Relaxed structures: PtPd

Films of PtPd with (100) faces were cut to different thicknesses. Each has the bulk's composition, and bare surfaces. Indices refer to the conventional cell of the ordered crystal (C2/m). On the cubic axes of the simpler crystal in which Pd and Pt aren't told apart, (100) is of the type {111}. The in-plane lattice was held at the bulk's, and all atoms relaxed.

PtPd (C2/m), relaxed in PBE (VASP):
{"group": "C2/m", "cell": {"a": 9.255, "b": 2.79, "c": 4.847, "beta": 100.03}, "sites": [["Pd", "4i", 0.124, 0, 0.3755], ["Pt", "4i", 0.1259, 0.5, 0.8774]]}

The (100) surface of PtPd (C2/m), 4.6 Å film, relaxed in PBE (VASP):
4
Lattice="2.7902 0 0 0 4.8471 0 0 0 15.2957" pbc="T T F"
Pd 0 1.634 6.449
Pt 1.395 4.032 6.546
Pt 0 0.009 8.75
Pd 1.395 2.406 8.847

The (100) surface of PtPd (C2/m), 9.1 Å film, relaxed in PBE (VASP):
8
Lattice="2.7902 0 0 0 4.8471 0 0 0 19.8524" pbc="T T F"
Pd 0 1.652 6.469
Pt 1.395 4.071 6.541
Pt 0 0.011 8.78
Pd 1.395 2.426 8.809
Pd 1.395 0.808 11.044
Pt 0 3.224 11.073
Pt 1.395 4.01 13.311
Pd 0 1.582 13.383

The (100) surface of PtPd (C2/m), 13.7 Å film, relaxed in PBE (VASP):
12
Lattice="2.7902 0 0 0 4.8471 0 0 0 24.4092" pbc="T T F"
Pd 0 1.651 6.465
Pt 1.395 4.073 6.54
Pt 0 0.018 8.786
Pd 1.395 2.435 8.811
Pd 1.395 0.822 11.059
Pt 0 3.249 11.08
Pt 1.395 4.026 13.329
Pd 0 1.606 13.35
Pt 1.395 2.41 15.623
Pd 0 4.84 15.598
Pd 1.395 0.777 17.944
Pt 0 3.202 17.869

The (100) surface of PtPd (C2/m), 18.2 Å film, relaxed in PBE (VASP):
16
Lattice="2.7902 0 0 0 4.8471 0 0 0 28.9659" pbc="T T F"
Pd 0 1.646 6.468
Pt 1.395 4.068 6.542
Pt 0 0.013 8.784
Pd 1.395 2.43 8.813
Pd 1.395 0.817 11.059
Pt 0 3.248 11.08
Pt 1.395 4.033 13.337
Pd 0 1.614 13.352
Pd 0 0.007 15.613
Pt 1.395 2.435 15.629
Pd 1.395 0.804 17.907
Pt 0 3.221 17.886
Pt 0 1.609 20.182
Pd 1.395 4.039 20.153
Pt 1.395 2.401 22.424
Pd 0 4.822 22.498
